Relaxed structures: CaAsSe3

In CaAsSe3, one Se atom in 18 (site 4 of 6) was replaced by Cl, Sb or I. All runs used one cell of 30 atoms, in which the atoms and the lattice relaxed.

CaAsSe3 (P1), relaxed in r2SCAN:
30
Lattice="-6.8501 5.906 -0.0314 3.514 3.5323 7.8386 7.3334 2.3141 -7.858" pbc="T T T"
Se 7.505 3.909 -5.318
Ca 2.73 6.192 -3.784
As 6.016 3.226 -3.551
Se 5.676 6.836 -3.14
Se -0.223 6.856 -3.144
Se 1.327 4.402 -1.676
Se 7.226 4.382 -1.672
Se 3.167 7.832 -1.329
Se -2.733 7.851 -1.333
As 2.096 2.551 -0.272
As 1.146 8.437 -0.299
As 7.045 8.417 -0.295
Ca 0.048 0.024 -0.022
Ca -0.903 5.91 -0.05
Ca 4.996 5.89 -0.046
Se -2.818 3.999 1.392
Se 3.082 3.979 1.396
Se 2.131 9.865 1.369
Se -4.641 5.744 1.933
Se 1.258 5.724 1.937
Se 7.158 5.704 1.941
Se -0.779 7.481 2.512
Se 5.12 7.461 2.516
Ca 1.296 3.858 4.078
Ca 0.345 9.744 4.05
As -2.268 6.798 4.279
As 3.631 6.779 4.283
Se 4.242 4.502 4.722
Se -1.058 7.954 6.159
Se 1.732 5.498 6.533

Cl substituting for Se (site 4 of 6) in CaAsSe3 (P1), 1 in 18, relaxed in r2SCAN (doubtful: the cell, or its vacuum, may be too small for this result):
30
Lattice="-6.9165 5.9785 0.0741 3.4686 3.6271 7.7641 7.4018 2.1929 -7.7745" pbc="T T T"
Se 7.034 4.117 -5.379
Ca 2.729 6.295 -3.841
As 5.835 3.191 -3.502
Se -0.28 6.914 -3.082
Se 5.676 6.864 -3
Se 7.151 4.338 -1.694
Se 1.34 4.426 -1.646
Se 3.094 7.88 -1.308
Se -2.779 7.877 -1.129
As 1.063 8.453 -0.28
As 2.106 2.591 -0.241
As 7.196 8.293 -0.147
Ca 0.128 0.076 0.028
Ca 4.964 5.958 -0.012
Ca -0.946 5.868 0.088
Se 3.079 3.997 1.446
Se 2.064 9.906 1.388
Se -2.58 3.704 1.58
Se 7.226 5.619 1.87
Se 1.266 5.784 1.994
Cl -4.851 5.938 2.01
Se 5.144 7.52 2.526
Se -0.734 7.557 2.601
Ca 1.248 3.831 4.044
Ca 0.263 9.853 4.179
As 3.625 6.841 4.251
As -2.221 6.974 4.4
Se 4.25 4.554 4.715
Se -1.031 8.061 6.313
Se 1.716 5.489 6.422

Cl substituting for Se (site 4 of 6) in CaAsSe3 (P1), 1 in 18, relaxed in PBEsol (doubtful: the cell, or its vacuum, may be too small for this result):
30
Lattice="-6.7759 5.7932 0.0911 3.3262 3.4561 7.5713 7.3074 2.1667 -7.7111" pbc="T T T"
Se 6.883 4.029 -5.443
Ca 2.724 6.134 -3.821
As 5.693 3.155 -3.512
Se -0.199 6.699 -3.016
Se 5.625 6.651 -3.029
Se 7.052 4.282 -1.686
Se 1.368 4.359 -1.637
Se 3.124 7.707 -1.344
Se -2.634 7.671 -1.166
As 2.047 2.432 -0.298
As 6.993 7.968 -0.283
As 1.036 8.131 -0.306
Ca 4.769 5.597 -0.14
Ca -0.962 5.54 -0.023
Ca 3.914 11.335 -0.038
Se 2.006 9.533 1.44
Se 3.022 3.769 1.474
Se -2.561 3.566 1.624
Se 6.975 5.552 1.805
Se 1.206 5.627 1.933
Cl -4.763 5.793 1.979
Se 4.943 7.304 2.278
Se -0.823 7.32 2.387
Ca 1.235 3.633 3.925
Ca 0.274 9.469 3.989
As 3.433 6.643 4.062
As -2.271 6.78 4.254
Se 4.154 4.374 4.571
Se 1.695 5.342 6.248
Se -1.044 7.844 6.163

Cl substituting for Se (site 4 of 6) in CaAsSe3 (P1), 1 in 18, relaxed in HSE06 (doubtful: the cell, or its vacuum, may be too small for this result):
30
Lattice="-6.9033 5.9802 0.1127 3.454 3.6692 7.7502 7.4419 2.2063 -7.7869" pbc="T T T"
Se 7.072 4.148 -5.375
Ca 2.743 6.317 -3.832
As 5.845 3.213 -3.524
Se -0.273 6.95 -3.05
Se 5.698 6.915 -2.969
Se 1.319 4.432 -1.657
Se 7.139 4.352 -1.715
Se 3.107 7.92 -1.326
Se -2.758 7.908 -1.118
As 2.108 2.61 -0.285
As 1.085 8.483 -0.287
As 7.228 8.374 -0.151
Ca 0.111 0.1 0.029
Ca 5.014 6.054 -0.003
Ca -0.933 5.919 0.173
Se 3.115 4.023 1.381
Se 2.112 9.934 1.355
Se -2.572 3.704 1.613
Se 7.323 5.609 1.828
Se 1.411 5.721 1.943
Cl -4.852 5.942 2.026
Se 5.2 7.543 2.568
Se -0.678 7.581 2.676
Ca 1.199 3.879 4.084
As 3.624 6.885 4.235
Ca 0.24 9.902 4.216
As -2.207 7.019 4.415
Se 4.217 4.599 4.729
Se -1.059 8.093 6.342
Se 1.699 5.57 6.418

Sb substituting for Se (site 4 of 6) in CaAsSe3 (P1), 1 in 18, relaxed in r2SCAN:
30
Lattice="-6.9904 5.8567 -0.0117 3.4022 3.3148 7.9148 7.4084 2.1758 -8.0762" pbc="T T T"
Se 4.669 5.763 -6.308
Se 7.633 3.592 -5.551
As 6.111 3.038 -3.787
Ca 2.777 5.754 -3.737
Se -0.368 6.599 -3.29
Se 5.66 6.603 -3.192
Se 7.368 4.165 -1.934
Se 1.13 4.294 -1.709
Se 4.178 2.243 -1.391
Se 3.151 7.548 -1.396
As 1.027 8.105 -0.525
As 6.977 8.101 -0.352
As 2.106 2.494 -0.306
Ca -1.418 5.564 -0.294
Ca 4.968 5.4 -0.149
Se 2.008 9.51 1.173
Se 2.862 3.947 1.402
Se 7.197 5.231 1.792
Se 0.662 5.735 1.869
Sb -4.239 5.842 2.027
Se -1.145 7.324 2.405
Se 5.005 7.032 2.502
Ca 1.135 3.883 4.009
As -2.697 6.523 4.173
Ca 0.032 9.516 4.163
As 3.493 6.441 4.254
Se 4.089 4.154 4.769
Se 1.598 5.372 6.647
Se -0.902 7.998 6.617
Ca 3.407 3.318 7.668

Sb substituting for Se (site 4 of 6) in CaAsSe3 (P1), 1 in 18, relaxed in PBEsol:
30
Lattice="-6.8719 5.6775 -0.0346 3.3081 3.1384 7.694 7.2828 2.141 -7.9189" pbc="T T T"
Se 4.565 5.631 -6.138
Se 7.395 3.494 -5.599
Ca 2.734 5.688 -3.752
As 5.932 3.013 -3.738
Se -0.274 6.398 -3.204
Se 5.581 6.396 -3.131
Se 7.246 4.101 -1.833
Se 1.213 4.205 -1.71
Se 4.206 2.085 -1.374
Se 3.132 7.431 -1.377
Ca 3.512 10.65 -0.59
As 0.94 7.778 -0.488
Ca -1.342 5.189 -0.359
As 6.811 7.742 -0.402
As 2.072 2.252 -0.349
Ca 4.827 5.16 -0.28
Se 1.853 9.121 1.326
Se 2.81 3.785 1.369
Se 0.754 5.466 1.728
Se 6.896 5.202 1.815
Sb -4.169 5.849 1.867
Se 4.801 6.879 2.234
Se -1.237 7.044 2.157
Ca 1.121 3.676 3.885
Ca 0.086 9.034 3.917
As 3.37 6.248 4.08
As -2.645 6.411 4.107
Se 4.046 3.952 4.603
Se -0.974 7.707 6.438
Se 1.63 5.21 6.46

Sb substituting for Se (site 4 of 6) in CaAsSe3 (P1), 1 in 18, relaxed in HSE06:
30
Lattice="-6.9531 5.8348 -0.0003 3.4269 3.3688 7.9053 7.4239 2.2177 -8.0528" pbc="T T T"
Se 4.704 5.798 -6.255
Se 7.662 3.628 -5.532
As 6.118 3.071 -3.774
Ca 2.815 5.782 -3.723
Se -0.334 6.621 -3.274
Se 5.71 6.675 -3.161
Se 7.367 4.207 -1.95
Se 1.169 4.294 -1.694
Se 4.194 2.219 -1.401
Se 3.19 7.574 -1.422
As 1.077 8.147 -0.544
As 2.142 2.516 -0.297
Ca -1.389 5.548 -0.277
As 7.024 8.203 -0.304
Ca 5.006 5.5 -0.084
Se 2.116 9.547 1.112
Se 2.91 3.96 1.394
Se 7.322 5.255 1.773
Se 0.674 5.808 1.883
Sb -4.171 5.868 2.046
Se -1.093 7.363 2.439
Se 5.1 7.074 2.559
Ca 1.151 3.915 3.987
As -2.648 6.547 4.186
Ca 0.061 9.577 4.193
As 3.546 6.525 4.275
Se 4.09 4.232 4.781
Se 1.605 5.456 6.621
Se -0.892 8.046 6.661
Ca 3.422 3.44 7.666

I substituting for Se (site 4 of 6) in CaAsSe3 (P1), 1 in 18, relaxed in r2SCAN (doubtful: the cell, or its vacuum, may be too small for this result):
30
Lattice="-7.0061 6.0626 -0.0437 3.5397 3.5498 7.8198 7.3562 2.2195 -7.7776" pbc="T T T"
Se 7.017 4.107 -5.427
Ca 2.713 6.134 -3.754
As 5.898 3.157 -3.514
Se -0.366 6.941 -3.194
Se 5.669 6.849 -3.002
Se 7.264 4.284 -1.742
Se 1.209 4.45 -1.686
Se 3.067 7.813 -1.319
Se 4.124 1.975 -1.213
As 1.014 8.473 -0.385
As 2.069 2.648 -0.27
Ca 0.028 0.126 -0.113
As 7.162 8.309 -0.123
Ca 5.027 5.907 -0.027
Ca -1.128 5.961 0.072
Se 2.026 9.938 1.258
Se 3.002 4.109 1.379
Se -2.601 3.681 1.578
Se 7.263 5.528 1.881
Se 1.106 5.899 1.966
I -4.649 6.212 2.006
Se 5.155 7.419 2.548
Se -0.812 7.598 2.604
Ca 1.252 3.863 3.956
Ca 0.218 9.912 4.14
As 3.627 6.755 4.27
As -2.236 6.937 4.467
Se 4.264 4.458 4.746
Se -1.019 8.064 6.331
Se 1.696 5.471 6.408

I substituting for Se (site 4 of 6) in CaAsSe3 (P1), 1 in 18, relaxed in PBEsol (doubtful: the cell, or its vacuum, may be too small for this result):
30
Lattice="-6.7882 5.8237 -0.0099 3.3376 3.3456 7.609 7.2487 2.229 -7.7717" pbc="T T T"
Se 4.752 5.708 -6.093
Se 6.793 4.07 -5.59
Ca 2.757 5.933 -3.724
As 5.716 3.175 -3.553
Se -0.225 6.708 -3.168
Se 5.627 6.639 -3.058
Se 7.133 4.259 -1.758
Se 1.245 4.38 -1.686
Se 3.133 7.644 -1.375
Se 4.135 1.964 -1.289
As 1.99 2.436 -0.374
As 1.008 8.101 -0.429
Ca 3.695 11.267 -0.374
As 6.927 7.964 -0.325
Ca 4.809 5.508 -0.189
Ca -1.086 5.563 -0.087
Se 1.975 9.492 1.319
Se 2.932 3.819 1.385
Se 6.961 5.462 1.778
Se 1.104 5.652 1.841
I -4.597 5.897 1.945
Se 4.888 7.221 2.244
Se -0.912 7.321 2.354
Ca 1.215 3.664 3.848
Ca 0.242 9.448 3.914
As 3.382 6.597 4.029
As -2.267 6.738 4.286
Se 4.12 4.268 4.563
Se 1.673 5.327 6.239
Se -1.037 7.828 6.167

I substituting for Se (site 4 of 6) in CaAsSe3 (P1), 1 in 18, relaxed in HSE06 (doubtful: the cell, or its vacuum, may be too small for this result):
30
Lattice="-6.9486 6.0673 0.0134 3.4994 3.6131 7.8192 7.3708 2.2345 -7.8105" pbc="T T T"
Se 7.088 4.13 -5.428
Ca 2.718 6.178 -3.751
As 5.884 3.193 -3.562
Se -0.336 7.001 -3.175
Se 5.665 6.918 -2.976
Se 7.195 4.312 -1.759
Se 1.192 4.472 -1.701
Se 3.067 7.872 -1.34
Se 4.115 2.004 -1.238
As 1.027 8.517 -0.381
As 2.046 2.664 -0.329
Ca 0.001 0.146 -0.106
As 7.158 8.417 -0.119
Ca 5.039 6.031 -0.013
Ca -1.13 6.028 0.231
Se 2.081 9.976 1.232
Se 3.018 4.116 1.321
Se -2.57 3.68 1.631
Se 7.328 5.537 1.835
Se 1.295 5.803 1.915
I -4.569 6.216 1.992
Se 5.184 7.473 2.595
Se -0.719 7.637 2.714
Ca 1.198 3.917 4.037
Ca 0.191 9.994 4.205
As 3.594 6.844 4.258
As -2.21 7.005 4.483
Se 4.196 4.545 4.759
Se 1.666 5.584 6.426
Se -1.063 8.123 6.382
